Co2PtNi3 (P3m1)

The starting structure is that of Ni (Fm-3m), with 1/6 of the Ni replaced by Pt and 1/3 of the Ni replaced by Co in one ordered arrangement.

Structure relaxed by PBEsol in the program VASP. Relaxed separately: the machine-learned potential MACE-MPA-0.

Computing times, on virtual CPUs of a shared AMD EPYC server
Method | k-points | One run
PBEsol (VASP) | 16×16×3 | not given
TASK (VASP) | 16×16×3 | not given
r2SCAN (Quantum ESPRESSO) | 16×16×3 | 16 min on 16 CPUs
MACE-MPA-0 | n/a | under 1 s on 1 CPU
PBEsol+DMFT (w2dynamics) | 22×22×4 | not given
One run is the wall time to compute the 6-atom cell from scratch, at fixed geometry with those k-points, plus any analysis of its bands, orbitals and charges, which differs between methods. DMFT's k-points and times are for primitive cells, which can have fewer atoms, and one run covers its bands and all the iterations of its loop.

The anisotropy is the energy with the spins across an axis, as a mean over such directions, less that with them along it. Here that axis is the crystal's main axis of symmetry. It is the spin-orbit part alone, with no dipolar or shape energy, for a perfectly ordered crystal at 0 K, from the magnetic force theorem on a finer k-mesh than the one listed (in the first method, 29×29×5). In tests on 17 metals, PBEsol gave the measured sign for 16, but came within a factor of two for only 10. Bulk Co2PtNi3 was computed with parallel spins. At its relaxed geometry under PBEsol, the lower of two antiparallel starts ends within 15 meV per magnetic atom, so the true order is left open.

The crystal is trigonal (P3m1). Its primitive cell in extended XYZ format, in Å:
6
Lattice="1.2772 -2.2121 0 1.2772 2.2121 0 0 0 12.1661" pbc="T T T"
Co 0 0 12.155
Co 1.277 -0.737 3.907
Ni 1.277 0.737 1.958
Ni 1.277 0.737 8.264
Ni 1.277 -0.737 10.222
Pt 0 0 6.075

Property | Method and value
Formation energy (eV/atom) | PBEsol gives 0.057, MACE-MPA-0 gives 0.046
Spin moment per atom (μB) | PBEsol gives 0.95
Volume per atom (Å³) | PBEsol gives 11.46, MACE-MPA-0 gives 12.08
Magnetocrystalline anisotropy (positive for an easy axis), in meV/atom | PBEsol gives 0.275

It has no band gap in PBEsol, and the states at the Fermi level are mainly Ni d and Co d. With levels on about a quarter more k-points along each axis than its usual fine mesh, PBEsol gives a magnetocrystalline anisotropy (positive for an easy axis) of 0.244 meV/atom. Dynamical mean-field theory (PBEsol+DMFT in w2dynamics; U = 7.3 eV and J = 0.88 eV on Co d; U = 8.5 eV and J = 0.93 eV on Ni d) describes the paramagnet at 600 K. Such results depend on U and J. The paramagnet is a metal whose quasiparticles are damped, so its mass enhancement is rough. It has a mass enhancement of 2.9 and unscreened d moments of up to 1.3 μB.

At 0 K, MACE-MPA-0 finds no imaginary vibration at the zone centre. In PBEsol it is unstable against its elements.